Crystal record: Mn3Pd2Ni2 (R3m)

Mn3Pd2Ni2 was built from Co3Pd2Ni2 (R3m; itself made from Co by substitution) by replacing Co by Mn.

PBE: plane-wave DFT, gave the structure
MACE-MPA-0: machine-learned potential, relaxed for itself

Computing times, on virtual CPUs of a shared Intel Xeon (Granite Rapids) server
Method | k-points | One run
PBE | 16×16×16 | 4.4 min on 16 CPUs
MACE-MPA-0 | n/a | under 1 s on 1 CPU
One run is the wall time to compute the 7-atom cell from scratch, at fixed geometry with those k-points, plus any analysis of its bands, orbitals and charges, which differs between methods.

The formation energy's elemental references include antiferromagnetic fcc Mn. Bulk Mn3Pd2Ni2 was computed with parallel spins. At its relaxed geometry under PBE, one antiparallel start ends about 45 meV per magnetic atom lower, so the moment, gap and stability given are not the ground state's.

Property | Method and value
Formation energy (eV/atom) | MACE-MPA-0 gives 0.048
Volume per atom (Å³) | MACE-MPA-0 gives 12.86
Bulk modulus (GPa) | MACE-MPA-0 gives 143

At 0 K, MACE-MPA-0 finds no imaginary vibration at the zone centre. In PBE it is unstable against its elements.

The crystal is trigonal, R3m (No. 160, hexagonal axes), with a = 2.642 Å, c = 44.093 Å. Its sites are Mn 3a (0, 0, 0.0040), 3a (0, 0, 0.4275), 3a (0, 0, 0.7158); Ni 3a (0, 0, 0.5711), 3a (0, 0, 0.1389); Pd 3a (0, 0, 0.2873), 3a (0, 0, 0.8554).